Relaxed structures: Ca2Rh3Zn

In Ca2Rh3Zn, every Rh atom was replaced by Co or Cu. Each began in the structure of Ca2Rh3Zn, and the atoms and the lattice relaxed within its symmetry.

Ca2Rh3Zn (R-3m), relaxed in PBEsol (VASP):
{"group": "R-3m", "cell": {"a": 5.384, "c": 12.416}, "sites": [["Ca", "6c", 0, 0, 0.3753], ["Rh", "9d", 0, 0.5, 0.5], ["Zn", "3a", 0, 0, 0]]}

Ca2Co3Zn (R-3m), held on the lattice of Ca2Rh3Zn, spin-polarized, relaxed in PBEsol (VASP):
{"group": "R-3m", "cell": {"a": 5.384, "c": 12.416}, "sites": [["Ca", "6c", 0, 0, 0.3749], ["Co", "9d", 0, 0.5, 0.5], ["Zn", "3a", 0, 0, 0]]}
